Orthorhombic La4TlCoO8 from first principles

The starting structure is that of LiLa4CuO8 (Cmmm), with Cu replaced by Co, and Li replaced by Tl.

VASP relaxed the atoms and the lattice in PBE+U, with PBE PAW potentials (O, Co, La, Tl_d), a 520 eV cutoff, Gaussian smearing of 0.05 eV, U = 3.32 eV on Co d and 4×4×4 k-points along the computed cell's own vectors. r2SCAN was run once at that geometry, with no U, from the same starting spins. The spins are collinear and spin–orbit coupling is left out, so no moment has an orbital part. An atom's moment is the part within a sphere round it, so the atoms' moments needn't add up to the cell's. In a test, such moments on V to Ni lay typically 0.2 to 0.4 μB from measured ordered moments. In a test, a search of spin orders like the one below ended with antiparallel spins for three in four known antiferromagnets, and with parallel ones for seven in eight ferromagnets.

Computing times, on virtual CPUs of a shared Intel Xeon server
Method | k-points | Work | Runs | Total CPU time
PBE+U (VASP) | 4×4×4 | 1 cell of 14 atoms, relaxed | 17 | 22 h
r2SCAN (VASP) | 4×4×4 | 1 cell of 14 atoms, fixed geometry | 1 | 60 min
A total includes any relaxation, mostly from another method's geometry, and further runs for band edges, spin states, other properties or references, whose cells and meshes can differ.

A machine-learned potential finds that the relaxed structure, once disturbed, distorts and gains about 170 meV per atom or more. In a metal, r2SCAN tends to overstate moments. The PBE+U formation energy is against the pure elements, each relaxed by the same method but with no U on Co. It includes the fitted corrections of Wang et al. (2021) that the Materials Project uses: −0.687 eV for each O and −1.638 eV for each Co. In a test on known compounds, such values lay typically 0.05 eV per atom from measured enthalpies, and over 0.18 in one case of ten. It doesn't show whether the crystal is stable against other compounds.

The crystal is orthorhombic, Cmmm (No. 65), with a = 5.941 Å, b = 12.681 Å, c = 5.892 Å. These and the sites are of the conventional cell, and the computed one has 14 atoms.

Element | Site | Position | Spin moment in PBE+U (μB) | Spin moment in r2SCAN (μB)
O | 8o | 0.2295, 0, 0.2317 | −0.01 | −0.01
O | 4i | 0, 0.1899, 0 | 0.03 | 0.04
O | 4j | 0, 0.3043, 1/2 | −0.02 | −0.02
Co | 2a | 0, 0, 0 | 2.46 | 2.35
La | 4j | 0, 0.1342, 1/2 | −0.01 | −0.01
La | 4i | 0, 0.3601, 0 | 0.01 | 0.01
Tl | 2c | 0, 1/2, 1/2 | −0.13 | −0.12

Property | Method and value
Net spin moment of the 14-atom cell | PBE+U gives 2.26 μB, r2SCAN gives 2.23 μB
Formation energy | PBE+U gives −2.755 eV/atom
Volume | PBE+U gives 15.85 Å³ per atom

In PBE+U the state given has parallel spins, and no gap or one of under 0.1 eV. Its spins started with sizes of 4 μB on Co. The crystal was first relaxed from a start with parallel spins, and two other patterns of signs were then tried at that geometry. The first state is the one given. The nearest other had antiparallel spins that cancel, and lay 2 meV per atom of Co above it. So small a difference leaves the true order open. The same was done from low starting moments on Co, which ended 18 meV per atom higher, with up to 1.2 μB on Co. The relaxation kept the symmetry of the atoms and their starting spins. Any distortions of under 0.02 Å were then averaged out.